Relaxed structures: Pb3S2Se

In Pb3S2Se, one Se atom in 4 was replaced by As, Te or Bi. All runs used one cell of 24 atoms, in which the atoms and the lattice relaxed.

As substituting for Se in Pb3S2Se (P-3m1), 1 in 4, relaxed in LDA (VASP) (doubtful):
{"group": "P-3m1", "cell": {"a": 8.304, "c": 10.283}, "sites": [["As", "1b", 0, 0, 0.5], ["Pb", "1a", 0, 0, 0], ["Pb", "2d", "1/3", "2/3", 0.6765], ["Pb", "3e", 0, 0.5, 0], ["Pb", "6i", 0.1635, 0.3271, 0.3293], ["S", "2d", "1/3", "2/3", 0.1609], ["S", "6i", 0.1666, 0.3333, 0.8376], ["Se", "3f", 0, 0.5, 0.5]]}

Te substituting for Se in Pb3S2Se (P-3m1), 1 in 4, relaxed in LDA (VASP) (doubtful):
{"group": "P-3m1", "cell": {"a": 8.384, "c": 10.346}, "sites": [["Pb", "1a", 0, 0, 0], ["Pb", "2d", "1/3", "2/3", 0.6743], ["Pb", "3e", 0, 0.5, 0], ["Pb", "6i", 0.1709, 0.3417, 0.3197], ["S", "2d", "1/3", "2/3", 0.155], ["S", "6i", 0.1666, 0.3332, 0.8374], ["Se", "3f", 0, 0.5, 0.5], ["Te", "1b", 0, 0, 0.5]]}

Bi substituting for Se in Pb3S2Se (P-3m1), 1 in 4, relaxed in LDA (VASP) (doubtful):
{"group": "P-3m1", "cell": {"a": 8.365, "c": 10.352}, "sites": [["Bi", "1b", 0, 0, 0.5], ["Pb", "1a", 0, 0, 0], ["Pb", "2d", "1/3", "2/3", 0.6756], ["Pb", "3e", 0, 0.5, 0], ["Pb", "6i", 0.1698, 0.3396, 0.3221], ["S", "2d", "1/3", "2/3", 0.1534], ["S", "6i", 0.167, 0.3339, 0.8382], ["Se", "3f", 0, 0.5, 0.5]]}
